Relaxed structures: LiAgB2S4

Shear strain was applied to LiAgB2S4 between [110] and [001]. The strain is the decrease of the right angle between them, in hundredths of a radian. Only the atoms relaxed in the strained cells.

LiAgB2S4 (I-4), +1.12% shear strain between [110] and [001], relaxed in HSE06 (VASP):
8
Lattice="0.0238 4.2068 -3.8256 0.0238 4.2068 3.8256 3.8019 -4.1856 0" pbc="T T T"
Li 3.821 0.021 -3.814
Ag 1.909 2.114 -1.93
S 0.372 5.231 -1.613
S 2.206 -0.992 -0.343
B 0.027 4.207 0
S 1.641 3.193 0.336
S 3.495 1.024 1.624
B 1.926 2.114 1.915

LiAgB2S4 (I-4), +1.12% shear strain between [110] and [001], relaxed in PBEsol (GPAW):
8
Lattice="0.0236 4.2008 -3.8008 0.0236 4.2008 3.8008 3.7772 -4.1796 0" pbc="T T T"
Li 3.795 0.021 -3.787
Ag 1.897 2.111 -1.919
S 0.353 5.229 -1.61
S 2.183 -0.995 -0.324
B 0.027 4.201 0
S 1.638 3.183 0.315
S 3.49 1.026 1.622
B 1.914 2.111 1.903

LiAgB2S4 (I-4), +1.12% shear strain between [110] and [001], relaxed in r2SCAN (VASP):
8
Lattice="0.0238 4.207 -3.8364 0.0238 4.207 3.8364 3.8126 -4.1857 0" pbc="T T T"
Li 3.827 0.017 -3.813
Ag 1.915 2.115 -1.943
S 0.368 5.236 -1.62
S 2.208 -0.991 -0.341
B 0.028 4.208 0
S 1.649 3.189 0.327
S 3.512 1.024 1.634
B 1.933 2.115 1.919

LiAgB2S4 (I-4), +2.25% shear strain between [110] and [001], relaxed in HSE06 (VASP):
8
Lattice="0.0477 4.2068 -3.8256 0.0477 4.2068 3.8256 3.7779 -4.1642 0" pbc="T T T"
Li 3.819 0.04 -3.802
Ag 1.904 2.125 -1.947
S 0.404 5.244 -1.608
S 2.205 -0.972 -0.347
B 0.055 4.208 -0.001
S 1.664 3.195 0.332
S 3.503 1.034 1.63
B 1.939 2.125 1.917

LiAgB2S4 (I-4), +2.25% shear strain between [110] and [001], relaxed in PBEsol (GPAW):
8
Lattice="0.0474 4.2008 -3.8008 0.0474 4.2008 3.8008 3.7534 -4.1582 0" pbc="T T T"
Li 3.788 0.042 -3.773
Ag 1.894 2.121 -1.938
S 0.386 5.241 -1.604
S 2.182 -0.972 -0.329
B 0.054 4.201 -0.001
S 1.661 3.182 0.31
S 3.5 1.037 1.628
B 1.928 2.122 1.905

LiAgB2S4 (I-4), +2.25% shear strain between [110] and [001], relaxed in r2SCAN (VASP):
8
Lattice="0.0478 4.207 -3.8364 0.0478 4.207 3.8364 3.7886 -4.1643 0" pbc="T T T"
Li 3.827 0.039 -3.804
Ag 1.909 2.125 -1.959
S 0.399 5.248 -1.614
S 2.207 -0.971 -0.344
B 0.056 4.208 0
S 1.672 3.19 0.324
S 3.52 1.034 1.64
B 1.946 2.125 1.921

LiAgB2S4 (I-4), +3.38% shear strain between [110] and [001], relaxed in HSE06 (VASP):
8
Lattice="0.0717 4.2068 -3.8256 0.0717 4.2068 3.8256 3.754 -4.1427 0" pbc="T T T"
Li 3.814 0.063 -3.792
Ag 1.901 2.135 -1.963
S 0.437 5.254 -1.603
S 2.204 -0.951 -0.35
B 0.082 4.208 -0.001
S 1.687 3.195 0.329
S 3.512 1.045 1.635
B 1.953 2.136 1.92

LiAgB2S4 (I-4), +3.38% shear strain between [110] and [001], relaxed in PBEsol (GPAW):
8
Lattice="0.0712 4.2008 -3.8008 0.0712 4.2008 3.8008 3.7296 -4.1367 0" pbc="T T T"
Li 3.782 0.063 -3.759
Ag 1.891 2.132 -1.957
S 0.419 5.253 -1.598
S 2.18 -0.95 -0.333
B 0.082 4.201 -0.001
S 1.683 3.18 0.306
S 3.51 1.047 1.634
B 1.941 2.133 1.907

LiAgB2S4 (I-4), +3.38% shear strain between [110] and [001], relaxed in r2SCAN (VASP):
8
Lattice="0.0719 4.207 -3.8364 0.0719 4.207 3.8364 3.7645 -4.1428 0" pbc="T T T"
Li 3.829 0.063 -3.799
Ag 1.902 2.135 -1.972
S 0.43 5.259 -1.609
S 2.207 -0.953 -0.345
B 0.084 4.208 0
S 1.696 3.192 0.322
S 3.527 1.044 1.645
B 1.958 2.136 1.924
